Computed properties of Ba4Hf3O10 (I4/mmm)

The starting structure is a calculated one from the Alexandria database (agm005584338).

r2SCAN: meta-GGA DFT (our DFT code), gave the structure
HSE06: hybrid DFT (our DFT code), at the r2SCAN geometry
PBEsol: plane-wave DFT (our DFT code), relaxed for itself

Computing times, on virtual CPUs of a shared AMD EPYC server
Method | k-points | One run
r2SCAN (our DFT code) | 5×5×5 | 63 s on 1 CPU
PBEsol (our DFT code) | 5×5×5 | 38 s on 1 CPU
r2SCAN+D3(BJ) (our DFT code) | 5×5×5 | 45 s on 1 CPU
OFR2 (VASP) | 5×5×5 | not given
r2SCAN0 (VASP) | 3×3×3 | not given
HSE06 (our DFT code) | 3×3×3 | 38 s on 2 CPUs
HSE06+BSE (VASP) | 5×5×5 | not given
One run is the wall time to compute the 17-atom cell from scratch, at fixed geometry with those k-points, plus any analysis of its bands, orbitals and charges, which differs between methods. The time of a method with +BSE in its name includes its semilocal bands and screening, but not the run whose gap it borrows.

A static permittivity above about 25 can be sensitive to the pseudopotentials for Ba and Hf. Programs then differ by 10 to 40%, and two that agree can share an error.

The crystal is tetragonal (I4/mmm). Its primitive cell in fractional coordinates:
a, b, c = 4.175, 4.175, 15.366 Å; α, β, γ = 97.81°, 82.19°, 90°
O 0.5 0 0
O 0 0.5 0
O 0.0693 0.9307 0.8615
O 0.9307 0.0693 0.1385
O 0.2082 0.7918 0.5835
O 0.7918 0.2082 0.4165
O 0.6386 0.8614 0.7228
O 0.3614 0.1386 0.2772
O 0.1386 0.3614 0.7228
O 0.8614 0.6386 0.2772
Ba 0.2962 0.7038 0.4075
Ba 0.7038 0.2962 0.5925
Ba 0.4312 0.5688 0.1375
Ba 0.5688 0.4312 0.8625
Hf 0 0 0
Hf 0.1394 0.8606 0.7212
Hf 0.8606 0.1394 0.2788

Band gap (eV): r2SCAN gives 4.20, HSE06 gives 5.18, PBEsol gives 3.58
Formation energy (eV/atom): r2SCAN gives −3.561, PBEsol gives −3.342
Volume per atom (Å³): r2SCAN gives 15.46, PBEsol gives 15.20
Mean static permittivity: r2SCAN gives 31.6, PBEsol gives 38.7
Bulk modulus (GPa): PBEsol gives 143

In r2SCAN the gap is indirect; the valence edge is mainly O p; the conduction edge is mainly Hf d. In VASP, PBEsol gives a mean static permittivity of 34.8 (while in our DFT code it gives 38.7). Excitons were added by the Bethe-Salpeter equation (HSE06+BSE, in VASP), on PBEsol bands moved rigidly to the gap of HSE06. In tests, such excitons' binding energies lay up to 35% above those of published calculations. The ions are held still. In a polar crystal their screening weakens the real binding, at times severalfold if it is well under 1 eV. The equation's k-mesh and limited bands can put its refractive index 5% off, or 10% near the absorption edge. HSE06's gap is often 1 to 3 eV too narrow in a wide-gap crystal, and about 1 eV in a thin film, which puts the excitons too low by as much, and an index up to 15% too high. In HSE06+BSE, the lowest direct exciton's binding energy is 0.47 eV, the lowest bright exciton's energy is 4.84 eV and the mean refractive index at 589 nm is 2.12. The binding energy counts from the smallest direct gap, and that exciton is bright.

At 0 K, r2SCAN finds no imaginary vibration at the zone centre.